Computed properties of V2O2Te (I41md)

The starting structure is that of Ga2S2Te (I4_1md), with Ga replaced by V and S replaced by O.

Method
PBEsol: plane-wave DFT (VASP), gave the structure
LDA+U: plane-wave DFT (GPAW; U = 3.25 eV on V 3d), at the PBEsol geometry
SCAN: meta-GGA DFT (VASP), at the PBEsol geometry

Computing times, on virtual CPUs of a shared Intel Xeon server
Method | k-points | One run
PBEsol (VASP) | 7×7×7 | not given
LDA+U (GPAW) | 7×7×7 | 4.7 min on 8 CPUs
SCAN (VASP) | 7×7×7 | not given
One run is the wall time to compute the 10-atom cell from scratch, at fixed geometry with those k-points, plus any analysis of its bands, orbitals and charges, which differs between methods.

A machine-learned potential finds that this structure, once disturbed, distorts and gains at least 73 meV per atom. The density of states is a broadened average over interpolated bands, and can be 20% or more from the value at the Fermi level itself. Bulk V2O2Te was computed with parallel spins. At its relaxed geometry under PBEsol, the lower of two antiparallel starts ends within 15 meV per magnetic atom, so the true order is left open.

Structure
The crystal is tetragonal (I41md). Its primitive cell in POSCAR format:
V2O2Te
1.0
-2.8511 2.8511 4.685
2.8511 -2.8511 4.685
2.8511 2.8511 -4.685
O V Te
4 4 2
Direct
0.85 0.1334 0.7166
0.8834 0.6667 0.7834
0.8834 0.1 0.2166
0.4167 0.1334 0.2834
0.6872 0.4278 0.7406
0.6966 0.9372 0.7594
0.6872 0.9466 0.2594
0.1778 0.9372 0.2406
0.2005 0.7005 0.5
0.4505 0.4505 0

Properties
Property | PBEsol | LDA+U | SCAN
Formation energy (eV/atom) | −1.415 | n/a | n/a
Spin moment per atom (μB) | 0.56 | 0.79 | 0.66
Volume per atom (Å³) | 15.23 | n/a | n/a
Density of states at E_F (states/eV per atom) | 0.87 | 0.36 | 0.72

It has no band gap in PBEsol, and the states at the Fermi level are mainly V d. The machine-learned potential MACE-MPA-0 has no result, as it relaxes the crystal to another structure.